Relaxed structures: BiAlO3

In BiAlO3, every Al atom was replaced by Sc, Ti or Fe. Each began in the structure of BiAlO3, and the atoms and the lattice relaxed within its symmetry.

BiAlO3 (Pm-3m), unstable to distortion according to a learned potential, relaxed in PBEsol (GPAW):
{"group": "Pm-3m", "cell": {"a": 3.761}, "sites": [["Al", "1b", 0.5, 0.5, 0.5], ["Bi", "1a", 0, 0, 0], ["O", "3c", 0, 0.5, 0.5]]}

BiFeO3 (Pm-3m), spin-polarized, unstable to distortion according to a learned potential, relaxed in PBEsol (GPAW):
{"group": "Pm-3m", "cell": {"a": 3.812}, "sites": [["Bi", "1a", 0, 0, 0], ["Fe", "1b", 0.5, 0.5, 0.5], ["O", "3c", 0, 0.5, 0.5]]}

BiScO3 (Pm-3m), held on the lattice of BiAlO3, relaxed in PBEsol (GPAW):
{"group": "Pm-3m", "cell": {"a": 3.761}, "sites": [["Bi", "1a", 0, 0, 0], ["O", "3c", 0, 0.5, 0.5], ["Sc", "1b", 0.5, 0.5, 0.5]]}
